Relaxed structures: NbAl

In NbAl, every Nb atom was replaced by V or Ta. Each began in the structure of NbAl, and the atoms and the lattice relaxed within its symmetry.

NbAl (P21/m), relaxed in r2SCAN (VASP):
{"group": "P2_1/m", "cell": {"a": 2.906, "b": 4.547, "c": 5.081, "beta": 96.31}, "sites": [["Al", "2e", 0.4957, 0.75, 0.1512], ["Nb", "2e", 0.0824, 0.25, 0.3464]]}

NbAl (P21/m), relaxed in PBEsol (VASP):
{"group": "P2_1/m", "cell": {"a": 2.871, "b": 4.551, "c": 5.058, "beta": 96.01}, "sites": [["Al", "2e", 0.4933, 0.75, 0.1509], ["Nb", "2e", 0.0816, 0.25, 0.3484]]}

NbAl (P21/m), relaxed in LDA (GPAW):
{"group": "P2_1/m", "cell": {"a": 2.847, "b": 4.52, "c": 5.018, "beta": 95.92}, "sites": [["Al", "2e", 0.493, 0.75, 0.1507], ["Nb", "2e", 0.0812, 0.25, 0.3488]]}

NbAl (P21/m), relaxed in SCAN+rVV10 (VASP):
{"group": "P2_1/m", "cell": {"a": 2.898, "b": 4.537, "c": 5.061, "beta": 96.13}, "sites": [["Al", "2e", 0.4924, 0.75, 0.1512], ["Nb", "2e", 0.0814, 0.25, 0.3476]]}

VAl (P21/m), relaxed in r2SCAN (VASP):
{"group": "P2_1/m", "cell": {"a": 2.7, "b": 4.316, "c": 4.844, "beta": 94.69}, "sites": [["Al", "2e", 0.4783, 0.75, 0.1553], ["V", "2e", 0.0668, 0.25, 0.3608]]}

VAl (P21/m), relaxed in PBEsol (VASP):
{"group": "P2_1/m", "cell": {"a": 2.686, "b": 4.311, "c": 4.821, "beta": 94.7}, "sites": [["Al", "2e", 0.4769, 0.75, 0.1554], ["V", "2e", 0.067, 0.25, 0.3616]]}

VAl (P21/m), relaxed in LDA (GPAW):
{"group": "P2_1/m", "cell": {"a": 2.666, "b": 4.272, "c": 4.778, "beta": 94.67}, "sites": [["Al", "2e", 0.4775, 0.75, 0.1556], ["V", "2e", 0.0665, 0.25, 0.3615]]}

VAl (P21/m), relaxed in SCAN+rVV10 (VASP):
{"group": "P2_1/m", "cell": {"a": 2.694, "b": 4.297, "c": 4.838, "beta": 94.54}, "sites": [["Al", "2e", 0.4778, 0.75, 0.1557], ["V", "2e", 0.0661, 0.25, 0.3618]]}

TaAl (P21/m), relaxed in r2SCAN (VASP):
{"group": "P2_1/m", "cell": {"a": 2.888, "b": 4.503, "c": 5.145, "beta": 97.8}, "sites": [["Al", "2e", 0.4933, 0.25, 0.8522], ["Ta", "2e", 0.0923, 0.25, 0.3471]]}

TaAl (P21/m), relaxed in PBEsol (VASP):
{"group": "P2_1/m", "cell": {"a": 2.854, "b": 4.544, "c": 5.092, "beta": 96.81}, "sites": [["Al", "2e", 0.4993, 0.75, 0.1488], ["Ta", "2e", 0.0867, 0.25, 0.349]]}

TaAl (P21/m), relaxed in LDA (GPAW):
{"group": "P2_1/m", "cell": {"a": 2.832, "b": 4.512, "c": 5.044, "beta": 96.63}, "sites": [["Al", "2e", 0.4986, 0.75, 0.1491], ["Ta", "2e", 0.0853, 0.25, 0.349]]}

TaAl (P21/m), relaxed in SCAN+rVV10 (VASP):
{"group": "P2_1/m", "cell": {"a": 2.849, "b": 4.526, "c": 5.074, "beta": 96.3}, "sites": [["Al", "2e", 0.4934, 0.75, 0.1489], ["Ta", "2e", 0.0823, 0.25, 0.3513]]}

VAl (P21/m), held on the lattice of NbAl, relaxed in r2SCAN (VASP):
{"group": "P2_1/m", "cell": {"a": 2.906, "b": 4.547, "c": 5.082, "beta": 96.31}, "sites": [["Al", "2e", 0.4781, 0.75, 0.1592], ["V", "2e", 0.0646, 0.25, 0.3642]]}

VAl (P21/m), held on the lattice of NbAl, relaxed in PBEsol (VASP):
{"group": "P2_1/m", "cell": {"a": 2.871, "b": 4.551, "c": 5.058, "beta": 96.01}, "sites": [["Al", "2e", 0.4754, 0.75, 0.1593], ["V", "2e", 0.0652, 0.25, 0.3655]]}

VAl (P21/m), held on the lattice of NbAl, relaxed in LDA (GPAW):
{"group": "P2_1/m", "cell": {"a": 2.847, "b": 4.52, "c": 5.018, "beta": 95.92}, "sites": [["Al", "2e", 0.4755, 0.75, 0.1596], ["V", "2e", 0.065, 0.25, 0.3661]]}

VAl (P21/m), held on the lattice of NbAl, relaxed in SCAN+rVV10 (VASP):
{"group": "P2_1/m", "cell": {"a": 2.898, "b": 4.537, "c": 5.061, "beta": 96.12}, "sites": [["Al", "2e", 0.4745, 0.75, 0.1593], ["V", "2e", 0.0631, 0.25, 0.3662]]}
